Relaxed structures: LaYAl2O6

One point defect at a time was put into LaYAl2O6: O vacancy (site 2 of 3); Y-on-La antisite. The perfect cell has 60 atoms. Its lattice was held, and the atoms relaxed.

A neutral O vacancy (site 2 of 3) in LaYAl2O6 (Imm2), 60-atom cell, relaxed in PBE:
59
Lattice="8.0142 3.7776 2.6798 8.0142 -3.7776 -2.6798 0 7.5552 -5.3597" pbc="T T T"
O 8.012 3.776 -5.819
Al 8.011 1.889 -5.353
La 10.686 3.777 -5.39
Al 2.671 5.667 -5.374
Al 8.012 5.666 -5.355
Al 13.359 5.666 -5.355
La 5.346 3.784 -5.347
O 8.039 0.006 -5.026
O 8.047 7.549 -5.03
O 13.324 7.549 -5.03
O 3.962 2.202 -3.971
O 6.734 2.204 -3.952
O 9.312 2.201 -3.975
O 12.059 2.201 -3.975
O 1.384 5.388 -3.974
O 3.958 5.388 -3.974
O 6.734 5.359 -3.951
O 9.311 5.353 -3.974
O 12.06 5.353 -3.974
O 14.637 5.359 -3.951
O 5.346 0.001 -3.15
O 10.686 -0.003 -3.146
O 5.345 7.554 -3.139
O 10.686 7.558 -3.15
Y 2.671 3.79 -2.764
Y 8.042 3.777 -2.769
Y 13.329 3.777 -2.769
La 8.005 -0.007 -2.664
Al 5.345 1.897 -2.684
Al 10.686 1.896 -2.685
Al 5.346 5.666 -2.674
Al 10.686 5.66 -2.685
La 8.011 7.562 -2.667
O 5.318 3.783 -2.346
O 10.686 3.778 -2.336
O 4.049 -1.577 -1.288
O 6.624 -1.59 -1.277
O 9.399 -1.615 -1.295
O 11.972 -1.615 -1.295
O 1.294 1.579 -1.288
O 4.049 1.579 -1.288
O 6.623 1.583 -1.279
O 9.395 1.579 -1.292
O 11.976 1.579 -1.292
O 14.748 1.583 -1.279
O 6.623 5.981 -1.273
O 9.395 5.98 -1.292
O 8.011 3.779 -0.47
Y 5.321 0.001 -0.079
Y 10.686 -0.012 -0.089
Al 2.671 1.89 -0.015
Al 8.013 1.882 -0.006
Al 13.358 1.882 -0.006
La 5.352 3.771 0.016
La 10.686 3.778 0.028
Al 8.012 5.674 -0.004
O 6.733 2.187 1.403
O 9.308 2.2 1.392
Y 8.036 3.778 2.601

A neutral Y-on-La antisite in LaYAl2O6 (Imm2), 60-atom cell, relaxed in PBE:
60
Lattice="8.0142 3.7776 2.6798 8.0142 -3.7776 -2.6798 0 7.5552 -5.3597" pbc="T T T"
O 8.014 3.79 -5.846
Al 8.014 1.882 -5.351
Al 2.676 5.672 -5.35
Al 8.014 5.668 -5.397
Al 13.353 5.672 -5.35
La 5.32 3.771 -5.337
La 10.708 3.771 -5.337
O 2.61 7.556 -5.014
O 8.014 7.556 -5.029
O 13.418 7.556 -5.014
O 8.014 -0.001 -4.907
O 6.716 2.21 -3.99
O 9.312 2.21 -3.99
O 1.36 5.338 -3.975
O 14.668 5.338 -3.975
O 6.709 5.38 -4.004
O 9.32 5.38 -4.004
O 3.937 2.198 -3.921
O 12.091 2.198 -3.921
O 3.931 5.346 -3.919
O 12.097 5.346 -3.919
O 5.357 -0.001 -3.158
O 10.672 -0.001 -3.158
O 5.328 7.557 -3.148
O 10.7 7.557 -3.148
Y 2.614 3.777 -2.754
Y 8.014 3.775 -2.774
Y 13.414 3.777 -2.754
Al 5.362 1.889 -2.68
Al 10.666 1.889 -2.68
Al 5.344 5.66 -2.672
Al 10.685 5.66 -2.672
La 8.014 7.556 -2.688
Y 8.014 -0.001 -2.627
O 5.403 3.777 -2.329
O 10.626 3.777 -2.329
O 6.691 -1.518 -1.361
O 9.337 -1.518 -1.361
O 6.69 1.517 -1.361
O 9.338 1.517 -1.361
O 1.303 1.568 -1.313
O 14.726 1.568 -1.313
O 6.653 5.996 -1.296
O 9.375 5.996 -1.296
O 4.104 -1.566 -1.233
O 11.924 -1.566 -1.233
O 4.098 1.576 -1.235
O 11.93 1.576 -1.235
O 8.014 3.766 -0.485
Y 5.42 0.001 -0.091
Y 10.608 0.001 -0.091
Al 2.657 1.889 0.002
Al 8.014 1.888 -0.038
Al 13.372 1.889 0.002
La 5.313 3.784 0.027
La 10.716 3.784 0.027
Al 8.014 5.673 0.008
O 6.704 2.175 1.353
O 9.324 2.175 1.353
Y 8.014 3.78 2.585
